Relaxed structures: La2Pd2GeAs

In La2Pd2GeAs, every Ge atom was replaced by Si, Ga or Sn. Each began in the structure of La2Pd2GeAs, and the atoms and the lattice relaxed within its symmetry.

La2Pd2GeAs (P-6m2), relaxed in PBEsol (our DFT code):
{"group": "P-6m2", "cell": {"a": 4.338, "c": 8.1}, "sites": [["As", "1c", "1/3", "2/3", 0], ["Ge", "1b", 0, 0, 0.5], ["La", "2i", "2/3", "1/3", 0.2474], ["Pd", "1a", 0, 0, 0], ["Pd", "1d", "1/3", "2/3", 0.5]]}

La2Pd2GeAs (P-6m2), relaxed in rev-vdW-DF2 (CP2K):
{"group": "P-6m2", "cell": {"a": 4.409, "c": 8.209}, "sites": [["As", "1c", "1/3", "2/3", 0], ["Ge", "1b", 0, 0, 0.5], ["La", "2i", "2/3", "1/3", 0.247], ["Pd", "1a", 0, 0, 0], ["Pd", "1d", "1/3", "2/3", 0.5]]}

La2Pd2SiAs (P-6m2), relaxed in rev-vdW-DF2 (CP2K):
{"group": "P-6m2", "cell": {"a": 4.353, "c": 8.285}, "sites": [["As", "1c", "1/3", "2/3", 0], ["La", "2i", "2/3", "1/3", 0.25], ["Pd", "1a", 0, 0, 0], ["Pd", "1d", "1/3", "2/3", 0.5], ["Si", "1b", 0, 0, 0.5]]}

La2Pd2GaAs (P-6m2), relaxed in PBEsol (our DFT code):
{"group": "P-6m2", "cell": {"a": 4.36, "c": 8.057}, "sites": [["As", "1c", "1/3", "2/3", 0], ["Ga", "1b", 0, 0, 0.5], ["La", "2i", "2/3", "1/3", 0.2431], ["Pd", "1a", 0, 0, 0], ["Pd", "1d", "1/3", "2/3", 0.5]]}

La2Pd2GaAs (P-6m2), relaxed in rev-vdW-DF2 (CP2K):
{"group": "P-6m2", "cell": {"a": 4.423, "c": 8.165}, "sites": [["As", "1c", "1/3", "2/3", 0], ["Ga", "1b", 0, 0, 0.5], ["La", "2i", "2/3", "1/3", 0.244], ["Pd", "1a", 0, 0, 0], ["Pd", "1d", "1/3", "2/3", 0.5]]}

La2Pd2SnAs (P-6m2), relaxed in PBEsol (our DFT code):
{"group": "P-6m2", "cell": {"a": 4.47, "c": 8.112}, "sites": [["As", "1c", "1/3", "2/3", 0], ["La", "2i", "2/3", "1/3", 0.2356], ["Pd", "1a", 0, 0, 0], ["Pd", "1d", "1/3", "2/3", 0.5], ["Sn", "1b", 0, 0, 0.5]]}

La2Pd2SnAs (P-6m2), relaxed in rev-vdW-DF2 (CP2K):
{"group": "P-6m2", "cell": {"a": 4.542, "c": 8.254}, "sites": [["As", "1c", "1/3", "2/3", 0], ["La", "2i", "2/3", "1/3", 0.2354], ["Pd", "1a", 0, 0, 0], ["Pd", "1d", "1/3", "2/3", 0.5], ["Sn", "1b", 0, 0, 0.5]]}

La2Pd2SnAs (P-6m2), held on the lattice of La2Pd2GeAs, relaxed in r2SCAN (our DFT code):
{"group": "P-6m2", "cell": {"a": 4.369, "c": 8.29}, "sites": [["As", "1c", "1/3", "2/3", 0], ["La", "2i", "2/3", "1/3", 0.2344], ["Pd", "1a", 0, 0, 0], ["Pd", "1d", "1/3", "2/3", 0.5], ["Sn", "1b", 0, 0, 0.5]]}

La2Pd2SnAs (P-6m2), held on the lattice of La2Pd2GeAs, relaxed in PBEsol (our DFT code):
{"group": "P-6m2", "cell": {"a": 4.338, "c": 8.1}, "sites": [["As", "1c", "1/3", "2/3", 0], ["La", "2i", "2/3", "1/3", 0.2353], ["Pd", "1a", 0, 0, 0], ["Pd", "1d", "1/3", "2/3", 0.5], ["Sn", "1b", 0, 0, 0.5]]}

La2Pd2SnAs (P-6m2), held on the lattice of La2Pd2GeAs, relaxed in rev-vdW-DF2 (CP2K):
{"group": "P-6m2", "cell": {"a": 4.409, "c": 8.209}, "sites": [["As", "1c", "1/3", "2/3", 0], ["La", "2i", "2/3", "1/3", 0.2352], ["Pd", "1a", 0, 0, 0], ["Pd", "1d", "1/3", "2/3", 0.5], ["Sn", "1b", 0, 0, 0.5]]}
